Relaxed structures: Ti3Hf2C2N3

In Ti3Hf2C2N3, every Ti atom was replaced by Al or Nb. Each began in the structure of Ti3Hf2C2N3, and the atoms and the lattice relaxed within its symmetry.

Al3Hf2C2N3 (Imm2), relaxed in PBE (VASP):
{"group": "Imm2", "cell": {"a": 3.098, "b": 4.383, "c": 15.408}, "sites": [["Al", "2a", 0, 0, 0.3998], ["Al", "2a", 0, 0, 0.8054], ["Al", "2a", 0, 0, 0.992], ["C", "2b", 0, 0.5, 0.1998], ["C", "2b", 0, 0.5, 0.8087], ["Hf", "2a", 0, 0, 0.2111], ["Hf", "2a", 0, 0, 0.5967], ["N", "2b", 0, 0.5, 0.4047], ["N", "2b", 0, 0.5, 0.5892], ["N", "2b", 0, 0.5, 0.9926]]}

Nb3Hf2C2N3 (Imm2), unstable to distortion according to a learned potential, relaxed in PBE (VASP):
{"group": "Imm2", "cell": {"a": 3.177, "b": 4.498, "c": 15.956}, "sites": [["C", "2b", 0, 0.5, 0.201], ["C", "2b", 0, 0.5, 0.8027], ["Hf", "2a", 0, 0, 0.2026], ["Hf", "2a", 0, 0, 0.5991], ["N", "2b", 0, 0.5, 0.0004], ["N", "2b", 0, 0.5, 0.4004], ["N", "2b", 0, 0.5, 0.5981], ["Nb", "2a", 0, 0, 0.3993], ["Nb", "2a", 0, 0, 0.8002], ["Nb", "2a", 0, 0, 0.996]]}
